Monoclinic Ti4S5TeSe2 from first principles

Ti4S5TeSe2 was derived from Sn4S5Se3 (R3m; itself made from SnS2 by substitution) by replacing 33.3% of the Se by Te in an ordered pattern, then replacing Sn by Ti.

We optimised the atoms and lattice with plane-wave r2SCAN in our DFT code, keeping the symmetry. For comparison we relaxed it with PBEsol (our DFT code) and the machine-learned potential PET-OMat-S.

Computing times, on virtual CPUs of a shared Intel Xeon (Granite Rapids) server
Method | k-points | One run
r2SCAN (our DFT code) | 5×5×5 | 2.9 min on 2 CPUs
r2SCAN (VASP) | 5×5×5 | not given
PBEsol (our DFT code) | 5×5×5 | 4.2 min on 1 CPU
PET-OMat-S | n/a | under 1 s on 1 CPU
One run is the wall time to compute the 12-atom cell from scratch, at fixed geometry with those k-points, plus any analysis of its bands, orbitals and charges, which differs between methods.

The formation energy's elemental references include the S8 molecule.

data_Ti4S5TeSe2
_symmetry_space_group_name_H-M 'Cm'
_symmetry_Int_Tables_number 8
_cell_length_a 12.231
_cell_length_b 7.148
_cell_length_c 7.113
_cell_angle_alpha 90
_cell_angle_beta 123.5
_cell_angle_gamma 90
loop_
_atom_site_label
_atom_site_fract_x
_atom_site_fract_y
_atom_site_fract_z
S1 0.6223 0 0.371
S2 0.3828 0.2394 0.3788
S3 0.6161 0 0.8463
S4 0.1371 0 0.4041
Te1 0.1128 0 0.8912
Se1 0.3722 0.2496 0.8707
Ti1 0.3726 0 0.6208
Ti2 0.1202 0.2601 0.6092
Ti3 0.3887 0 0.1493

At 0 K, PET-OMat-S finds no imaginary vibration at the zone centre.

Property | r2SCAN | PBEsol | PET-OMat-S
Formation energy (eV/atom) | −1.357 | −1.204 | −1.149
Volume per atom (Å³) | 21.61 | 20.28 | 21.65
Bulk modulus (GPa) | n/a | n/a | 41

It has no band gap in r2SCAN.